Relaxed structures: ZrNbCN

A uniaxial stress strained ZrNbCN along [001]. Positive strain is tensile. Indices refer to the conventional cell of the ordered crystal (P4/mmm). The atoms and the rest of the lattice relaxed, so that the only stress is the imposed one.

ZrNbCN (P4/mmm), relaxed in PBEsol (VASP):
{"group": "P4/mmm", "cell": {"a": 3.205, "c": 4.477}, "sites": [["C", "1d", 0.5, 0.5, 0.5], ["N", "1a", 0, 0, 0], ["Nb", "1c", 0.5, 0.5, 0], ["Zr", "1b", 0, 0, 0.5]]}

ZrNbCN (P4/mmm), relaxed in WC (Quantum ESPRESSO):
{"group": "P4/mmm", "cell": {"a": 3.211, "c": 4.484}, "sites": [["C", "1d", 0.5, 0.5, 0.5], ["N", "1a", 0, 0, 0], ["Nb", "1c", 0.5, 0.5, 0], ["Zr", "1b", 0, 0, 0.5]]}

ZrNbCN (P4/mmm), relaxed in vdW-DF-cx (SIESTA):
{"group": "P4/mmm", "cell": {"a": 3.216, "c": 4.495}, "sites": [["C", "1d", 0.5, 0.5, 0.5], ["N", "1a", 0, 0, 0], ["Nb", "1c", 0.5, 0.5, 0], ["Zr", "1b", 0, 0, 0.5]]}

ZrNbCN (P4/mmm), -0.5% uniaxial strain along [001], relaxed in PBEsol (VASP):
{"group": "P4/mmm", "cell": {"a": 3.207, "c": 4.454}, "sites": [["C", "1d", 0.5, 0.5, 0.5], ["N", "1a", 0, 0, 0], ["Nb", "1c", 0.5, 0.5, 0], ["Zr", "1b", 0, 0, 0.5]]}

ZrNbCN (P4/mmm), -0.5% uniaxial strain along [001], relaxed in WC (Quantum ESPRESSO):
{"group": "P4/mmm", "cell": {"a": 3.213, "c": 4.462}, "sites": [["C", "1d", 0.5, 0.5, 0.5], ["N", "1a", 0, 0, 0], ["Nb", "1c", 0.5, 0.5, 0], ["Zr", "1b", 0, 0, 0.5]]}

ZrNbCN (P4/mmm), -0.5% uniaxial strain along [001], relaxed in r2SCAN (VASP):
{"group": "P4/mmm", "cell": {"a": 3.236, "c": 4.481}, "sites": [["C", "1d", 0.5, 0.5, 0.5], ["N", "1a", 0, 0, 0], ["Nb", "1c", 0.5, 0.5, 0], ["Zr", "1b", 0, 0, 0.5]]}

ZrNbCN (P4/mmm), -0.5% uniaxial strain along [001], relaxed in vdW-DF-cx (SIESTA):
{"group": "P4/mmm", "cell": {"a": 3.218, "c": 4.473}, "sites": [["C", "1d", 0.5, 0.5, 0.5], ["N", "1a", 0, 0, 0], ["Nb", "1c", 0.5, 0.5, 0], ["Zr", "1b", 0, 0, 0.5]]}

ZrNbCN (P4/mmm), -1% uniaxial strain along [001], relaxed in PBEsol (VASP):
{"group": "P4/mmm", "cell": {"a": 3.209, "c": 4.432}, "sites": [["C", "1d", 0.5, 0.5, 0.5], ["N", "1a", 0, 0, 0], ["Nb", "1c", 0.5, 0.5, 0], ["Zr", "1b", 0, 0, 0.5]]}

ZrNbCN (P4/mmm), -1% uniaxial strain along [001], relaxed in WC (Quantum ESPRESSO):
{"group": "P4/mmm", "cell": {"a": 3.216, "c": 4.439}, "sites": [["C", "1d", 0.5, 0.5, 0.5], ["N", "1a", 0, 0, 0], ["Nb", "1c", 0.5, 0.5, 0], ["Zr", "1b", 0, 0, 0.5]]}

ZrNbCN (P4/mmm), -1% uniaxial strain along [001], relaxed in r2SCAN (VASP):
{"group": "P4/mmm", "cell": {"a": 3.239, "c": 4.458}, "sites": [["C", "1d", 0.5, 0.5, 0.5], ["N", "1a", 0, 0, 0], ["Nb", "1c", 0.5, 0.5, 0], ["Zr", "1b", 0, 0, 0.5]]}

ZrNbCN (P4/mmm), -1% uniaxial strain along [001], relaxed in vdW-DF-cx (SIESTA):
{"group": "P4/mmm", "cell": {"a": 3.221, "c": 4.45}, "sites": [["C", "1d", 0.5, 0.5, 0.5], ["N", "1a", 0, 0, 0], ["Nb", "1c", 0.5, 0.5, 0], ["Zr", "1b", 0, 0, 0.5]]}

ZrNbCN (P4/mmm), -1.5% uniaxial strain along [001], relaxed in PBEsol (VASP):
{"group": "P4/mmm", "cell": {"a": 3.212, "c": 4.41}, "sites": [["C", "1d", 0.5, 0.5, 0.5], ["N", "1a", 0, 0, 0], ["Nb", "1c", 0.5, 0.5, 0], ["Zr", "1b", 0, 0, 0.5]]}

ZrNbCN (P4/mmm), -1.5% uniaxial strain along [001], relaxed in WC (Quantum ESPRESSO):
{"group": "P4/mmm", "cell": {"a": 3.218, "c": 4.417}, "sites": [["C", "1d", 0.5, 0.5, 0.5], ["N", "1a", 0, 0, 0], ["Nb", "1c", 0.5, 0.5, 0], ["Zr", "1b", 0, 0, 0.5]]}

ZrNbCN (P4/mmm), -1.5% uniaxial strain along [001], relaxed in r2SCAN (VASP):
{"group": "P4/mmm", "cell": {"a": 3.241, "c": 4.436}, "sites": [["C", "1d", 0.5, 0.5, 0.5], ["N", "1a", 0, 0, 0], ["Nb", "1c", 0.5, 0.5, 0], ["Zr", "1b", 0, 0, 0.5]]}

ZrNbCN (P4/mmm), -1.5% uniaxial strain along [001], relaxed in vdW-DF-cx (SIESTA):
{"group": "P4/mmm", "cell": {"a": 3.223, "c": 4.428}, "sites": [["C", "1d", 0.5, 0.5, 0.5], ["N", "1a", 0, 0, 0], ["Nb", "1c", 0.5, 0.5, 0], ["Zr", "1b", 0, 0, 0.5]]}

ZrNbCN (P4/mmm), -1.5% uniaxial strain along [001], other dimensions held, relaxed in PBEsol (VASP):
{"group": "P4/mmm", "cell": {"a": 3.205, "c": 4.41}, "sites": [["C", "1d", 0.5, 0.5, 0.5], ["N", "1a", 0, 0, 0], ["Nb", "1c", 0.5, 0.5, 0], ["Zr", "1b", 0, 0, 0.5]]}

ZrNbCN (P4/mmm), -1.5% uniaxial strain along [001], other dimensions held, relaxed in WC (Quantum ESPRESSO):
{"group": "P4/mmm", "cell": {"a": 3.211, "c": 4.417}, "sites": [["C", "1d", 0.5, 0.5, 0.5], ["N", "1a", 0, 0, 0], ["Nb", "1c", 0.5, 0.5, 0], ["Zr", "1b", 0, 0, 0.5]]}

ZrNbCN (P4/mmm), -1.5% uniaxial strain along [001], other dimensions held, relaxed in r2SCAN (VASP):
{"group": "P4/mmm", "cell": {"a": 3.233, "c": 4.436}, "sites": [["C", "1d", 0.5, 0.5, 0.5], ["N", "1a", 0, 0, 0], ["Nb", "1c", 0.5, 0.5, 0], ["Zr", "1b", 0, 0, 0.5]]}

ZrNbCN (P4/mmm), -1.5% uniaxial strain along [001], other dimensions held, relaxed in vdW-DF-cx (SIESTA):
{"group": "P4/mmm", "cell": {"a": 3.216, "c": 4.428}, "sites": [["C", "1d", 0.5, 0.5, 0.5], ["N", "1a", 0, 0, 0], ["Nb", "1c", 0.5, 0.5, 0], ["Zr", "1b", 0, 0, 0.5]]}
